Computed properties of ZnPb4 (Ccce)

ZnPb4 was derived from AuPb4 (Aea2; itself made from AuSn4 by substitution) by replacing Au by Pd, then replacing Pd by Zn.

We optimised the atoms and lattice with plane-wave PBEsol in VASP, keeping the symmetry. For comparison we relaxed it with the machine-learned potential PET-OMAD-S.

Computing times, on virtual CPUs of a shared server
Method | k-points | One run
PBEsol (VASP) | 5×5×5 | 3.3 min on 2 CPUs
LAK (VASP) | 5×5×5 | 9.7 min on 2 CPUs
PET-OMAD-S | n/a | under 1 s on 1 CPU
One run is the wall time to compute the 10-atom cell from scratch, at fixed geometry with those k-points, plus any analysis of its bands, orbitals and charges, which differs between methods.

A machine-learned potential finds that this structure, once disturbed, distorts and gains at least 12 meV per atom. The density of states is a broadened average over interpolated bands, and can be 20% or more from the value at the Fermi level itself.

The crystal is orthorhombic (Ccce). Its primitive cell in extended XYZ format, in Å:
10
Lattice="0 0 6.8706 5.9607 -3.4196 0 5.9607 3.4196 0" pbc="T T T"
Zn 11.825 0 0
Zn 5.865 0 3.435
Pb 7.357 1.109 1.189
Pb 7.357 -1.109 5.682
Pb 7.357 -2.311 2.247
Pb 7.357 2.311 4.624
Pb 4.373 2.311 2.247
Pb 4.373 -2.311 4.624
Pb 4.373 -1.109 1.189
Pb 4.373 1.109 5.682

Formation energy (eV/atom): PBEsol gives 0.089, PET-OMAD-S gives 0.079
Volume per atom (Å³): PBEsol gives 28.01, PET-OMAD-S gives 28.14
Density of states within 0.4 eV of E_F (states/eV per atom): PBEsol gives 0.44

It has no band gap in PBEsol, and the states at the Fermi level are mainly Pb p. With 6×7×7 k-points in place of 5×5×5, PBEsol gives a density of states within 0.4 eV of E_F of 0.48 states/eV per atom. Local-orbital PBE in the program SIESTA disagrees on the volume per atom, giving 30.29 Å³.

At 0 K, PET-OMAD-S finds almost no stiffness against one strain. In PBEsol it is unstable against its elements.